TiCrSb (P-62m)

TiCrSb was derived from TiCrP (P-62m) by replacing P by Sb.

Method
GPAW relaxed the cell in PBE, with GPAW's PBE PAW data sets, plane waves to 550 eV, Gaussian smearing of 0.1 eV. A copy was also relaxed with the machine-learned potential PET-OMat-S.

Computing times, on virtual CPUs of a shared server
Method | k-points | One run
PBE (GPAW) | 6×6×10 | 2.4 min on 8 CPUs
PET-OMat-S | n/a | under 1 s on 1 CPU
One run is the wall time to compute the 9-atom cell from scratch, at fixed geometry with those k-points, plus any analysis of its bands, orbitals and charges, which differs between methods.

A machine-learned potential finds that this structure, once disturbed, distorts and gains at least 30 meV per atom. The density of states is a broadened average over interpolated bands, and can be 20% or more from the value at the Fermi level itself. The spins were started parallel, and another order may lie lower.

Structure
The crystal is hexagonal (P-62m). Its primitive cell in extended XYZ format, in Å:
9
Lattice="6.7925 0 0 -3.3963 5.8825 0 0 0 3.9834" pbc="T T T"
Sb 3.396 1.961 0
Sb 0 3.922 0
Sb 0 0 1.992
Ti 1.425 2.468 1.992
Ti 3.943 0 1.992
Ti -1.972 3.415 1.992
Cr -0.827 1.433 0
Cr 1.655 0 0
Cr 2.569 4.45 0

Stability
At 0 K, PET-OMat-S finds a vibration that is very soft or unstable.

Properties
Property | PBE | PET-OMat-S
Formation energy (eV/atom) | −0.118 | −0.103
Spin moment per atom (μB) | 0.65 | n/a
Volume per atom (Å³) | 17.68 | 17.61
Bulk modulus (GPa) | n/a | 98
Density of states at E_F (states/eV per atom) | 0.88 | n/a

It has no band gap in PBE, and the states at the Fermi level are mainly Cr d and Ti d.